Relaxed structures: Cu8O2SeS

Biaxial strain was applied to Cu8O2SeS in the (001) plane. Positive strain is tensile. The atoms and the rest of the lattice relaxed, so that the only stress is the imposed one.

Cu8O2SeS (F-43m), -1% biaxial strain in the (001) plane, relaxed in PBEsol (VASP):
{"group": "I-4m2", "cell": {"a": 6.453, "c": 9.389}, "sites": [["Cu", "8i", 0, 0.2261, 0.3862], ["Cu", "8i", 0, 0.2328, 0.883], ["O", "2a", 0, 0, 0], ["O", "2b", 0, 0, 0.5], ["S", "2d", 0, 0.5, 0.75], ["Se", "2c", 0, 0.5, 0.25]]}

Cu8O2SeS (F-43m), -2% biaxial strain in the (001) plane, relaxed in PBEsol (VASP):
{"group": "I-4m2", "cell": {"a": 6.388, "c": 9.56}, "sites": [["Cu", "8i", 0, 0.2258, 0.3859], ["Cu", "8i", 0, 0.2326, 0.8829], ["O", "2a", 0, 0, 0], ["O", "2b", 0, 0, 0.5], ["S", "2d", 0, 0.5, 0.75], ["Se", "2c", 0, 0.5, 0.25]]}

Cu8O2SeS (F-43m), -3% biaxial strain in the (001) plane, relaxed in PBEsol (VASP):
{"group": "I-4m2", "cell": {"a": 6.322, "c": 9.731}, "sites": [["Cu", "8i", 0, 0.2264, 0.3865], ["Cu", "8i", 0, 0.233, 0.8833], ["O", "2a", 0, 0, 0], ["O", "2b", 0, 0, 0.5], ["S", "2d", 0, 0.5, 0.75], ["Se", "2c", 0, 0.5, 0.25]]}

Cu8O2SeS (F-43m), -3% biaxial strain in the (001) plane, other dimensions held, relaxed in PBEsol (VASP):
{"group": "I-4m2", "cell": {"a": 6.322, "c": 9.218}, "sites": [["Cu", "8i", 0, 0.2265, 0.3858], ["Cu", "8i", 0, 0.2337, 0.8832], ["O", "2a", 0, 0, 0], ["O", "2b", 0, 0, 0.5], ["S", "2d", 0, 0.5, 0.75], ["Se", "2c", 0, 0.5, 0.25]]}
